Relaxed structures: VNICl3

The amount of S in a sheet of VNICl3 was varied, by putting it in place of one Cl atom (site 3 of 3) in cells of 36, 24 and 12 atoms. In each cell the atoms and the in-plane lattice relaxed.

A sheet of VNICl3, relaxed in r2SCAN:
12
Lattice="5.9357 0.1114 0 -2.623 7.2055 0 0 0 18.7345" pbc="T T F"
Cl -0.085 4.58 6.514
I 0.592 1.656 6.994
N -1.484 7.033 7.474
V -0.86 5.769 8.259
Cl 3.22 4.374 8.364
Cl 1.044 6.87 8.849
Cl 0.314 3.962 9.886
Cl -1.861 6.458 10.37
V 2.218 5.063 10.476
N 2.843 3.798 11.26
I 3.389 1.97 11.741
Cl 1.444 6.252 12.22

A sheet of VNICl3, relaxed in PBEsol:
12
Lattice="5.8906 0.0812 0 -2.637 7.0564 0 0 0 18.7345" pbc="T T F"
Cl -0.137 4.464 6.524
I 0.587 1.709 7.022
N -1.471 6.932 7.5
V -0.867 5.652 8.288
Cl 3.159 4.254 8.366
Cl 1.038 6.723 8.873
Cl 0.26 3.86 9.862
V 2.165 4.931 10.446
Cl -1.862 6.328 10.368
N 2.769 3.651 11.234
I 3.348 1.817 11.712
Cl 1.435 6.119 12.211

S substituting for Cl (site 3 of 3) in a sheet of VNICl3, 5.56% S, spin-polarized, relaxed in r2SCAN:
36
Lattice="9.2572 7.3964 0 -8.5915 7.0958 0 0 0 18.7345" pbc="T T F"
Cl -0.203 4.516 6.464
Cl 5.793 4.738 6.511
Cl 3.208 11.884 6.499
I 0.553 1.681 6.972
I -2.071 8.894 6.977
I 3.862 8.982 7.033
N -7.436 6.955 7.455
N -1.439 7.117 7.477
N 4.418 7.162 7.541
V -6.815 5.692 8.239
V -0.818 5.796 8.254
V 5.066 5.891 8.293
Cl 0.56 11.592 8.316
Cl -2.74 4.231 8.391
Cl 3.209 4.375 8.411
S 1.018 6.786 8.738
Cl -4.903 6.763 8.837
Cl 6.974 6.978 8.869
Cl 0.346 3.963 9.893
Cl -2.328 11.147 9.869
Cl 3.588 11.26 9.896
Cl 1.427 13.761 10.346
Cl -1.875 6.428 10.37
Cl 4.092 6.523 10.447
V -0.414 12.236 10.447
V -3.729 4.92 10.455
V 2.26 5.004 10.558
N 0.221 10.953 11.194
N -3.118 3.663 11.263
N 2.875 3.73 11.324
I 0.758 9.118 11.652
I -5.163 8.979 11.78
I 6.711 9.248 11.766
Cl -4.496 6.133 12.216
Cl 7.424 6.298 12.219
Cl 1.428 6.207 12.251

S substituting for Cl (site 3 of 3) in a sheet of VNICl3, 5.56% S, spin-polarized, relaxed in PBEsol:
36
Lattice="9.1428 7.1837 0 -8.5397 6.9596 0 0 0 18.7345" pbc="T T F"
Cl -0.178 4.479 6.53
Cl 5.693 4.58 6.52
Cl 3.117 11.597 6.469
I 0.583 1.768 6.998
I 3.794 8.847 7.018
I -2.074 8.785 7.065
N -7.334 6.895 7.461
N 4.374 7.028 7.543
N -1.424 7.015 7.603
V -6.747 5.602 8.238
V 4.992 5.744 8.311
Cl 0.486 11.335 8.252
Cl -2.717 4.13 8.408
Cl 3.128 4.276 8.398
V -0.812 5.683 8.363
Cl -4.835 6.622 8.864
S 1.04 6.626 8.935
Cl 6.911 6.797 8.878
Cl -2.392 10.879 9.831
Cl 3.464 10.946 9.827
Cl 0.277 3.823 9.902
Cl 1.375 13.434 10.309
V -3.747 4.776 10.438
Cl -1.882 6.249 10.449
Cl 4.049 6.374 10.436
V -0.465 11.927 10.368
V 2.174 4.907 10.522
N 0.161 10.611 11.084
N -3.168 3.493 11.242
N 2.786 3.603 11.275
I 0.724 8.768 11.541
I -5.193 8.715 11.74
I 6.599 8.87 11.74
Cl -4.511 5.964 12.204
Cl 7.389 6.095 12.186
Cl 1.424 6.084 12.274

S substituting for Cl (site 3 of 3) in a sheet of VNICl3, 8.33% S, spin-polarized, relaxed in r2SCAN:
24
Lattice="-8.6218 7.1009 0 -3.2962 -7.2728 0 0 0 18.7345" pbc="T T F"
Cl -3.492 -2.759 6.462
Cl -6.149 4.545 6.5
I -2.792 -5.586 7.024
I -5.379 1.627 6.964
N -10.814 -0.301 7.536
N -4.73 -0.146 7.457
V -4.116 -1.466 8.242
Cl -6.064 -3.015 8.344
V -10.159 -1.568 8.285
Cl -8.725 4.187 8.41
S -2.284 -0.487 8.747
Cl -8.24 -0.498 8.847
Cl -2.969 -3.307 9.903
Cl -5.678 3.852 9.875
Cl -5.192 -0.84 10.344
V -7.035 -2.361 10.427
Cl -7.831 6.334 10.443
V -1.04 -2.286 10.557
N -6.412 -3.632 11.202
N -9.047 3.538 11.322
I -2.557 1.816 11.672
I -8.481 1.701 11.786
Cl -7.788 -1.171 12.205
Cl -1.861 -1.086 12.26

S substituting for Cl (site 3 of 3) in a sheet of VNICl3, 8.33% S, spin-polarized, relaxed in PBEsol:
24
Lattice="-8.5468 6.9532 0 -3.2463 -7.0958 0 0 0 18.7345" pbc="T T F"
Cl -3.399 -2.604 6.502
Cl -6.109 4.45 6.498
I -2.719 -5.329 7.032
I -5.307 1.709 7.031
N -10.663 -0.2 7.546
N -4.643 -0.058 7.563
Cl -5.99 -2.917 8.315
V -10.047 -1.491 8.301
V -4.041 -1.393 8.323
Cl -8.676 4.138 8.369
Cl -8.117 -0.469 8.874
S -2.198 -0.462 8.933
Cl -5.677 3.751 9.817
Cl -2.983 -3.274 9.883
V -6.982 -2.328 10.378
Cl -5.134 -0.838 10.395
Cl -7.75 6.214 10.429
V -1.072 -2.214 10.5
N -6.38 -3.642 11.119
N -9.004 3.431 11.247
I -2.546 1.621 11.572
I -8.421 1.6 11.733
Cl -7.71 -1.181 12.182
Cl -1.814 -1.059 12.272

S substituting for Cl (site 3 of 3) in a sheet of VNICl3, 16.7% S, spin-polarized, relaxed in r2SCAN:
12
Lattice="5.9801 0.1276 0 -2.6324 7.4176 0 0 0 18.7345" pbc="T T F"
Cl -0.071 4.98 6.62
I 0.662 1.844 7.165
N 1.206 0.046 7.704
Cl 3.159 4.807 8.295
V -0.867 6.096 8.394
S 1.058 7.07 9.125
Cl 0.278 4.172 9.875
I 3.339 1.741 10.62
V 2.242 5.144 10.577
Cl -1.903 6.547 10.573
N 2.904 3.718 10.981
Cl 1.562 5.973 12.477

S substituting for Cl (site 3 of 3) in a sheet of VNICl3, 16.7% S, spin-polarized, relaxed in PBEsol:
12
Lattice="5.8939 0.1333 0 -2.5843 7.2688 0 0 0 18.7345" pbc="T T F"
Cl -0.079 4.741 6.65
I 0.679 1.873 7.228
N 1.227 0.038 7.689
Cl 3.087 4.705 8.316
V -0.834 5.928 8.404
S 1.088 6.888 9.085
Cl 0.242 4.08 9.899
Cl -1.866 6.461 10.531
I 3.322 1.717 10.603
V 2.186 5.095 10.568
N 2.847 3.653 10.979
Cl 1.543 5.956 12.454
